Monoclinic Mg2GaAl3O8 from first principles

The starting structure is that of MgAl2O4 (Imma), with 1/4 of the Al replaced by Ga in one ordered arrangement.

How was it computed?
VASP relaxed the cell in PBE, with PBE PAW potentials (O, Mg, Al, Ga_d), a 520 eV cutoff, Gaussian smearing of 0.02 eV. That geometry also served for the hybrid HSE06@PBE (GPAW). A copy was also relaxed with the machine-learned potential MACE-MPA-0.

Computing times, on virtual CPUs of a shared server
Method | k-points | One run
PBE (VASP) | 6×6×6 | not given
r2SCAN (VASP) | 6×6×6 | not given
HSE06@PBE (GPAW) | 3×3×3 | 4.5 min on 4 CPUs
MACE-MPA-0 | n/a | under 1 s on 1 CPU
One run is the wall time to compute the 14-atom cell from scratch, at fixed geometry with those k-points, plus any analysis of its bands, orbitals and charges, which differs between methods.

Where are the atoms?
The crystal is monoclinic (C2/m). Its primitive cell in POSCAR format:
Mg2GaAl3O8
1.0
2.8905 -2.8787 4.0823
2.8905 2.8787 4.0823
-5.8416 0 -0.0002
O Mg Al Ga
8 2 3 1
Direct
0.741 0.741 0.237
0.7357 0.7357 0.7355
0.2573 0.7365 0.7386
0.7365 0.2573 0.7386
0.2635 0.7427 0.2614
0.2643 0.2643 0.2645
0.7427 0.2635 0.2614
0.259 0.259 0.763
0.5 0 0
0 0.5 0
0.8652 0.8652 0.6137
0.5 0.5 0.5
0.1348 0.1348 0.3863
0.5 0.5 0

What is known of its stability?
At 0 K, PBE finds no imaginary vibration at the zone centre.

What does the calculation predict?
Band gap (eV): PBE gives 3.80, HSE06@PBE gives 5.54
Formation energy (eV/atom): PBE gives −2.731, MACE-MPA-0 gives −2.874
Volume per atom (Å³): PBE gives 9.81, MACE-MPA-0 gives 9.83
Bulk modulus (GPa): MACE-MPA-0 gives 190
Harmonic-mean electron mass (m_e): PBE gives 0.333

In PBE the gap is direct; the valence edge is mainly O p.